IrCuAl4 (P4/mmm)

The starting structure is that of Al2Cu (P4/mmm), with half of the Cu replaced by Ir in one ordered arrangement.

We optimised the atoms and lattice with plane-wave PBEsol in GPAW, keeping the symmetry. For comparison we relaxed it with the machine-learned potential PET-OMAD-S.

Computing times, on virtual CPUs of a shared server
Method | k-points | One run
PBEsol (GPAW) | 9×9×8 | 1.9 min on 2 CPUs
LAK (VASP) | 9×9×8 | not given
PET-OMAD-S | n/a | under 1 s on 1 CPU
One run is the wall time to compute the 6-atom cell from scratch, at fixed geometry with those k-points, plus any analysis of its bands, orbitals and charges, which differs between methods.

A machine-learned potential finds that this structure, once disturbed, distorts and gains at least 39 meV per atom. The density of states is a broadened average over interpolated bands, and can be 20% or more from the value at the Fermi level itself.

The crystal is tetragonal (P4/mmm). Its primitive cell in JSON:
{"lattice_angstrom": [[4.2952, 0.0, 0.0], [0.0, 4.2952, 0.0], [0.0, 0.0, 5.4146]], "species": ["Al", "Al", "Al", "Al", "Cu", "Ir"], "fractional": [[0.5, 0.0, 0.2497], [0.0, 0.5, 0.2497], [0.5, 0.0, 0.7503], [0.0, 0.5, 0.7503], [0.0, 0.0, 0.0], [0.0, 0.0, 0.5]]}

Property | PBEsol | PET-OMAD-S
Formation energy (eV/atom) | −0.329 | −0.345
Volume per atom (Å³) | 16.65 | 16.45
Bulk modulus (GPa) | n/a | 118
Density of states at E_F (states/eV per atom) | 0.41 | n/a

It has no band gap in PBEsol, and the states at the Fermi level are mainly Ir d, Al p and Cu d.

At 0 K, PET-OMAD-S finds it unstable, with imaginary vibration in a supercell of 48 atoms (down to 177i cm⁻¹).